Crystal record: Ta3Nb4VC5N3 (Cm)

This crystal was built from Ta3Nb4VN8 (Cm; itself made from NbN by substitution) by replacing 62.5% of the N by C in an ordered pattern.

Method
Structure relaxed by r2SCAN in our DFT code. Relaxed separately: the machine-learned potential MACE-MPA-0.

Computing times, on virtual CPUs of a shared Intel Xeon (Granite Rapids) server
Method | k-points | One run
r2SCAN (our DFT code) | 10×4×10 | 3.4 min on 6 CPUs
r2SCAN (VASP) | 10×4×10 | not given
r2SCAN+SOC (our DFT code) | 10×4×10 | 11 min on 6 CPUs
MACE-MPA-0 | n/a | under 1 s on 1 CPU
One run is the wall time to compute the 16-atom cell from scratch, at fixed geometry with those k-points, plus any analysis of its bands, orbitals and charges, which differs between methods.

The density of states is a broadened average over interpolated bands, and can be 20% or more from the value at the Fermi level itself. The formation energy's elemental references include diamond-cubic C.

Structure
data_Ta3Nb4VC5N3
_symmetry_space_group_name_H-M 'Cm'
_symmetry_Int_Tables_number 8
_cell_length_a 16.524
_cell_length_b 2.993
_cell_length_c 7.688
_cell_angle_alpha 90
_cell_angle_beta 112.29
_cell_angle_gamma 90
loop_
_atom_site_label
_atom_site_fract_x
_atom_site_fract_y
_atom_site_fract_z
N1 0.4584 0 0.0376
C1 0.8353 0 0.1669
C2 0.208 0 0.2891
C3 0.5805 0 0.4169
N2 0.9609 0 0.5466
C4 0.3366 0 0.673
N3 0.7099 0 0.7918
C5 0.0749 0 0.9103
V1 0.4819 0 0.7702
Nb1 0.2312 0 0.0233
Nb2 0.3556 0 0.4014
Nb3 0.7286 0 0.518
Nb4 0.101 0 0.6493
Ta1 0.8559 0 0.8923
Ta2 0.6013 0 0.1408
Ta3 0.9799 0 0.2724

Properties
Property | r2SCAN | MACE-MPA-0
Formation energy (eV/atom) | −0.665 | −0.481
Volume per atom (Å³) | 10.99 | 11.21
Bulk modulus (GPa) | n/a | 294
Density of states within 0.4 eV of E_F (states/eV per atom) | 0.56 | n/a

It has no band gap in r2SCAN, and the states at the Fermi level are mainly Nb d and Ta d.

Stability
At 0 K, MACE-MPA-0 finds no imaginary vibration in a supercell of 64 atoms. Its r2SCAN energy of mixing from Ta3Nb4VN8 and Ta3Nb4VC8 in the Cm structure is −14 meV/atom.